Relaxed structures: SO3

Shear strain was applied to SO3 between [001] and [010]. The strain is the decrease of the right angle between them, in hundredths of a radian. Only the atoms relaxed in the strained cells.

SO3 (P21/c), +2.25% shear strain between [001] and [010], relaxed in r2SCAN+D3(BJ) (VASP):
{"group": "P-1", "cell": {"a": 4.037, "b": 6.032, "c": 8.82, "alpha": 70.3, "beta": 88.71, "gamma": 89.57}, "sites": [["O", "2i", 0.1496, 0.6998, 0.2046], ["O", "2i", 0.1996, 0.2884, 0.5604], ["O", "2i", 0.2228, 0.0014, 0.3343], ["O", "2i", 0.2693, 0.0049, 0.8354], ["O", "2i", 0.311, 0.2848, 0.0595], ["O", "2i", 0.3597, 0.7029, 0.7065], ["S", "2i", 0.0244, 0.183, 0.7057], ["S", "2i", 0.476, 0.1799, 0.2044]]}

SO3 (P21/c), +2.25% shear strain between [001] and [010], relaxed in rev-vdW-DF2 (VASP):
{"group": "P-1", "cell": {"a": 4.077, "b": 6.111, "c": 8.932, "alpha": 70.46, "beta": 88.71, "gamma": 89.57}, "sites": [["O", "2i", 0.1493, 0.7013, 0.2033], ["O", "2i", 0.2007, 0.2884, 0.5619], ["O", "2i", 0.2219, 0.0011, 0.3356], ["O", "2i", 0.27, 0.0046, 0.8367], ["O", "2i", 0.3099, 0.2846, 0.0608], ["O", "2i", 0.3604, 0.7043, 0.7053], ["S", "2i", 0.0251, 0.1829, 0.7064], ["S", "2i", 0.4752, 0.1797, 0.205]]}

SO3 (P21/c), +4.5% shear strain between [001] and [010], relaxed in r2SCAN+D3(BJ) (VASP):
{"group": "P-1", "cell": {"a": 4.038, "b": 6.032, "c": 8.822, "alpha": 70.3, "beta": 87.42, "gamma": 89.13}, "sites": [["O", "2i", 0.1539, 0.6986, 0.2033], ["O", "2i", 0.2054, 0.2905, 0.561], ["O", "2i", 0.2184, 0.9996, 0.3338], ["O", "2i", 0.2659, 0.0066, 0.8361], ["O", "2i", 0.3156, 0.2831, 0.0591], ["O", "2i", 0.3648, 0.7045, 0.7074], ["S", "2i", 0.0251, 0.1846, 0.7065], ["S", "2i", 0.4756, 0.1783, 0.2038]]}

SO3 (P21/c), +4.5% shear strain between [001] and [010], relaxed in rev-vdW-DF2 (VASP):
{"group": "P-1", "cell": {"a": 4.078, "b": 6.111, "c": 8.934, "alpha": 70.46, "beta": 87.42, "gamma": 89.14}, "sites": [["O", "2i", 0.1541, 0.6993, 0.2025], ["O", "2i", 0.2061, 0.2905, 0.5621], ["O", "2i", 0.2181, 0.9989, 0.3352], ["O", "2i", 0.2658, 0.0067, 0.8372], ["O", "2i", 0.3153, 0.2823, 0.0604], ["O", "2i", 0.3649, 0.7062, 0.7062], ["S", "2i", 0.0252, 0.1848, 0.7069], ["S", "2i", 0.4755, 0.1776, 0.2045]]}

SO3 (P21/c), +6.75% shear strain between [001] and [010], relaxed in r2SCAN+D3(BJ) (VASP) (doubtful: two programs disagree under rev-vdW-DF2):
{"group": "P-1", "cell": {"a": 4.039, "b": 6.033, "c": 8.825, "alpha": 70.29, "beta": 86.13, "gamma": 88.7}, "sites": [["O", "2i", 0.1578, 0.6973, 0.202], ["O", "2i", 0.2117, 0.2925, 0.5616], ["O", "2i", 0.2135, 0.9978, 0.3334], ["O", "2i", 0.263, 0.0082, 0.8368], ["O", "2i", 0.3197, 0.2815, 0.0587], ["O", "2i", 0.3701, 0.7062, 0.7082], ["S", "2i", 0.0261, 0.1861, 0.7073], ["S", "2i", 0.4749, 0.1767, 0.2031]]}

SO3 (P21/c), +6.75% shear strain between [001] and [010], relaxed in rev-vdW-DF2 (VASP) (doubtful: two programs disagree under rev-vdW-DF2):
{"group": "P-1", "cell": {"a": 4.079, "b": 6.111, "c": 8.937, "alpha": 70.45, "beta": 86.13, "gamma": 88.71}, "sites": [["O", "2i", 0.158, 0.6978, 0.2011], ["O", "2i", 0.2125, 0.2929, 0.5628], ["O", "2i", 0.213, 0.9967, 0.3348], ["O", "2i", 0.263, 0.0086, 0.838], ["O", "2i", 0.3194, 0.2805, 0.0601], ["O", "2i", 0.3705, 0.7084, 0.7069], ["S", "2i", 0.0264, 0.1867, 0.7079], ["S", "2i", 0.4745, 0.1757, 0.2039]]}
